Relaxed structures: Ba2Pd7Hg3O14

One point defect at a time was put into Ba2Pd7Hg3O14: O vacancy (site 5 of 5); Hg interstitial; B interstitial. The perfect cell has 26 atoms. Its lattice was held, and the atoms relaxed.

A neutral O vacancy (site 5 of 5) in Ba2Pd7Hg3O14 (C2/m), 26-atom cell, relaxed in PBE:
25
Lattice="-0.0613 -3.219 -5.3846 -0.0613 3.219 -5.3846 10.9753 0 0" pbc="T T T"
Pd 10.764 0 -10.709
O 3.431 0 -10.637
Pd 2.331 0 -8.944
Hg 8.702 0 -8.743
Pd 10.873 -1.628 -8.019
O 3.372 -1.432 -7.999
O 3.372 1.432 -7.999
Pd 10.873 1.628 -8.019
O 0.961 0 -7.383
O 5.59 0 -6.988
O 9.653 -1.867 -6.337
O 9.653 1.867 -6.337
Ba 3.175 0 -5.504
Ba 7.743 0 -5.229
O 1.049 -1.865 -4.345
O 1.049 1.865 -4.345
O 5.271 0 -3.926
O 9.951 0 -3.344
O 7.449 -1.418 -2.914
O 7.449 1.418 -2.914
Pd 5.443 -1.624 -2.768
Pd 5.443 1.624 -2.768
Hg 2.186 0 -1.755
Pd 8.374 0 -1.794
Hg 5.872 0 -0.172

A neutral Hg interstitial in Ba2Pd7Hg3O14 (C2/m), 26-atom cell, relaxed in PBE:
{"group": "C2/m", "cell": {"a": 10.77, "b": 6.438, "c": 10.975, "beta": 90.65}, "sites": [["Ba", "4i", 0.0157, 0.5, 0.3127], ["Hg", "2b", 0, 0.5, 0], ["Hg", "2c", 0, 0, 0.5], ["Hg", "4i", 0.1802, 0, 0.1996], ["O", "4i", 0.0051, 0, 0.6845], ["O", "4i", 0.1394, 0.5, 0.5152], ["O", "4i", 0.1884, 0.5, 0.096], ["O", "8j", 0.0923, 0.2123, 0.8972], ["O", "8j", 0.2386, 0.2781, 0.3182], ["Pd", "2a", 0, 0, 0], ["Pd", "4e", 0.25, 0.25, 0], ["Pd", "4f", 0.25, 0.25, 0.5], ["Pd", "4i", 0.1691, 0, 0.7727]]}

A neutral B interstitial in Ba2Pd7Hg3O14 (C2/m), 26-atom cell, relaxed in PBE:
27
Lattice="-0.0613 -3.219 -5.3846 -0.0613 3.219 -5.3846 10.9753 0 0" pbc="T T T"
Pd 2.364 -0.003 -8.99
Hg 8.737 -0.024 -8.73
Pd 5.401 -1.574 -8.044
O 3.395 -1.387 -7.945
O 1.266 0.369 -7.371
Pd 10.861 -0.968 -6.997
O 5.517 0.087 -6.938
O 9.81 1.794 -6.453
O 9.495 -2.007 -6.071
O 7.435 2.857 -5.459
Ba 3.271 0.003 -5.428
Hg 5.401 3.087 -5.418
Ba 7.602 0.037 -5.267
O 3.354 2.851 -5.346
Pd 10.824 3.104 -5.322
O 1.051 -1.896 -4.47
O 0.952 1.593 -4.291
O 5.37 0.093 -3.929
O 10.003 0.204 -3.544
B -0.022 1.18 -3.42
O 3.479 -1.605 -3.072
O 7.483 -1.4 -2.919
Pd 5.463 -1.586 -2.823
Pd 0.058 -1.495 -2.762
O 7.459 1.454 -2.65
Pd 8.472 -0.059 -1.807
Hg 2.104 0.121 -1.84
